Monoclinic Cd4Hg4S7Se from first principles

The starting structure is that of CdS (P6_3mc), with 1/8 of the S replaced by Se and 1/2 of the Cd replaced by Hg in one ordered arrangement.

Method
The geometry is from PBEsol (Quantum ESPRESSO, 45 Ry cutoff) under symmetry constraints. Single-point runs followed with the hybrid HSE06 (VASP). Values from the machine-learned potential SevenNet-0 follow a separate relaxation.

Computing times, on virtual CPUs of a shared server
Method | k-points | One run
PBEsol (Quantum ESPRESSO) | 4×6×2 | 7.2 min on 8 CPUs
mBJ (VASP) | 4×6×2 | not given
HSE06 (VASP) | 2×3×1 | not given
SevenNet-0 | n/a | under 1 s on 1 CPU
One run is the wall time to compute the 16-atom cell from scratch, at fixed geometry with those k-points, plus any analysis of its bands, orbitals and charges, which differs between methods.

Spin-orbit coupling is left out of the properties listed below, though the crystal holds Hg. The formation energy's elemental references include the S8 molecule.

Structure
The crystal is monoclinic (Pm). Its primitive cell in extended XYZ format, in Å:
16
Lattice="0 6.7948 0 4.1697 0 0 0 0.0038 -14.4303" pbc="T T T"
S 0 5.968 -2.473
S 2.085 2.571 -1.217
S 2.085 5.948 -6.03
S 0 2.587 -4.84
S 0 5.949 -9.525
S 2.085 2.567 -8.417
S 0 2.567 -11.978
Se 2.085 5.922 -13.244
Cd 2.085 3.408 -6.023
Cd 0 3.411 -9.592
Cd 2.085 0.035 -8.396
Cd 2.085 3.282 -13.217
Hg 0 3.415 -2.419
Hg 2.085 0.022 -1.298
Hg 0 0.035 -4.868
Hg 0 0.017 -11.906

Properties
Method | Band gap (eV) | Formation energy (eV/atom) | Volume per atom (Å³) | Bulk modulus (GPa)
PBEsol | 0.02 | −0.397 | 25.55 | n/a
HSE06 | 1.10 | n/a | n/a | n/a
SevenNet-0 | n/a | −0.387 | 27.15 | 49

The PBEsol gap is so narrow that the bands may be crossed or inverted. Local-orbital RPBE in the program SIESTA disagrees on the formation energy, giving −0.584 eV/atom.

Stability
At 0 K, SevenNet-0 finds no imaginary vibration in a supercell of 64 atoms.